Relaxed structures: Fe2B

In Fe2B, one B atom in 8 was replaced by C or Al. All runs used one cell of 24 atoms, in which the atoms and the lattice relaxed.

Fe2B (I4/mcm), spin-polarized, relaxed in r2SCAN+rVV10:
{"group": "I4/mcm", "cell": {"a": 5.079, "c": 4.221}, "sites": [["B", "4a", 0, 0, 0.25], ["Fe", "8h", 0.1672, 0.3328, 0]]}

C substituting for B in Fe2B (I4/mcm), 1 in 8, spin-polarized, relaxed in r2SCAN:
{"group": "I422", "cell": {"a": 7.158, "c": 8.535}, "sites": [["B", "2b", 0, 0, 0.5], ["B", "4c", 0, 0.5, 0], ["B", "4d", 0, 0.5, 0.25], ["B", "4e", 0, 0, 0.2703], ["C", "2a", 0, 0, 0], ["Fe", "16k", 0.0797, 0.2454, 0.874], ["Fe", "16k", 0.0845, 0.2521, 0.3765]]}

C substituting for B in Fe2B (I4/mcm), 1 in 8, spin-polarized, relaxed in PBEsol:
{"group": "I422", "cell": {"a": 7.015, "c": 8.359}, "sites": [["B", "2b", 0, 0, 0.5], ["B", "4c", 0, 0.5, 0], ["B", "4d", 0, 0.5, 0.25], ["B", "4e", 0, 0, 0.2647], ["C", "2a", 0, 0, 0], ["Fe", "16k", 0.0822, 0.2452, 0.8754], ["Fe", "16k", 0.0847, 0.2519, 0.3756]]}

C substituting for B in Fe2B (I4/mcm), 1 in 8, spin-polarized, relaxed in r2SCAN+rVV10:
{"group": "I422", "cell": {"a": 7.142, "c": 8.51}, "sites": [["B", "2b", 0, 0, 0.5], ["B", "4c", 0, 0.5, 0], ["B", "4d", 0, 0.5, 0.25], ["B", "4e", 0, 0, 0.2695], ["C", "2a", 0, 0, 0], ["Fe", "16k", 0.08, 0.2455, 0.8741], ["Fe", "16k", 0.0846, 0.252, 0.3764]]}

Al substituting for B in Fe2B (I4/mcm), 1 in 8, spin-polarized, relaxed in r2SCAN:
{"group": "I422", "cell": {"a": 7.339, "c": 8.56}, "sites": [["Al", "2a", 0, 0, 0], ["B", "2b", 0, 0, 0.5], ["B", "4c", 0, 0.5, 0], ["B", "4d", 0, 0.5, 0.25], ["B", "4e", 0, 0, 0.2631], ["Fe", "16k", 0.085, 0.2637, 0.8687], ["Fe", "16k", 0.087, 0.2523, 0.3769]]}

Al substituting for B in Fe2B (I4/mcm), 1 in 8, spin-polarized, relaxed in PBEsol:
{"group": "I422", "cell": {"a": 7.169, "c": 8.428}, "sites": [["Al", "2a", 0, 0, 0], ["B", "2b", 0, 0, 0.5], ["B", "4c", 0, 0.5, 0], ["B", "4d", 0, 0.5, 0.25], ["B", "4e", 0, 0, 0.2607], ["Fe", "16k", 0.0862, 0.25, 0.3767], ["Fe", "16k", 0.0869, 0.2625, 0.8678]]}

Al substituting for B in Fe2B (I4/mcm), 1 in 8, spin-polarized, relaxed in r2SCAN+rVV10:
{"group": "I422", "cell": {"a": 7.322, "c": 8.535}, "sites": [["Al", "2a", 0, 0, 0], ["B", "2b", 0, 0, 0.5], ["B", "4c", 0, 0.5, 0], ["B", "4d", 0, 0.5, 0.25], ["B", "4e", 0, 0, 0.2629], ["Fe", "16k", 0.0851, 0.2635, 0.8687], ["Fe", "16k", 0.0872, 0.2523, 0.3769]]}
